Computed properties of TaW2Mo (Immm)

The starting structure is a calculated one from the Alexandria database (agm003192808).

Structure relaxed by r2SCAN in our DFT code. Relaxed separately: the hybrid HSE06 (our DFT code), PBEsol (our DFT code) and the machine-learned potential PET-OMAD-S.

Computing times, on virtual CPUs of a shared AMD EPYC server
Method | k-points | One run
r2SCAN (our DFT code) | 11×11×11 | 57 s on 1 CPU
r2SCAN (VASP) | 11×11×11 | not given
PBEsol (our DFT code) | 11×11×11 | 31 s on 1 CPU
TM (VASP) | 11×11×11 | not given
r2SCAN+D3(BJ)-ATM+SOC (our DFT code) | 11×11×11 | 66 s on 2 CPUs
HSE06 (our DFT code) | 9×9×9 | 37 s on 4 CPUs
HISS (our DFT code) | 9×9×9 | 38 s on 4 CPUs
PET-OMAD-S | n/a | under 1 s on 1 CPU
PBEsol+DMFT (w2dynamics) | 12×12×12 | not given
One run is the wall time to compute the 4-atom cell from scratch, at fixed geometry with those k-points, plus any analysis of its bands, orbitals and charges, which differs between methods. DMFT's k-points and times are for primitive cells, which can have fewer atoms, and one run covers its bands and all the iterations of its loop.

The Fermi velocity is from interpolated bands, which at times puts it 10 to 20% too low. HSE06 tends to make a metal's bands too wide and its moments too large, so a GGA is often nearer to measurement. The density of states is a broadened average over interpolated bands, and can be 20% or more from the value at the Fermi level itself.

Property | r2SCAN | HSE06 | PBEsol | PET-OMAD-S
Formation energy (eV/atom) | −0.121 | −0.134 | −0.118 | −0.099
Volume per atom (Å³) | 16.26 | 16.15 | 15.99 | 16.01
Bulk modulus (GPa) | n/a | 290 | 285 | 259
Density of states at E_F (states/eV per atom) | 0.37 | 0.32 | 0.39 | n/a
Shear modulus (GPa) | n/a | 130 | 129 | 99
Debye temperature from elasticity (K) | n/a | 369 | 366 | 322
Highest phonon at Γ (cm⁻¹) | 254 | 260 | 252 | 249
Mean Fermi velocity (10⁵ m/s) | 7.9 | 8.5 | 7.9 | n/a

It has no band gap in r2SCAN. It has none in HSE06 or HISS either. Dynamical mean-field theory (PBEsol+DMFT in w2dynamics; U = 3.2 eV and J = 0.53 eV on Mo d) describes the paramagnet at 600 K. Such results depend on U and J. The paramagnet is a Fermi liquid. It has a mass enhancement of 1.0 and no large unscreened d moment.

At 0 K, r2SCAN finds no imaginary vibration at the zone centre.

{"space_group": "Immm (No. 71)", "abc_angstrom": [3.188, 4.495, 9.075], "angles": [90, 90, 90], "sites": [["Mo", "2c", 0, 0, 0.5], ["Ta", "2a", 0, 0, 0], ["W", "4j", 0, 0.5, 0.2459]]}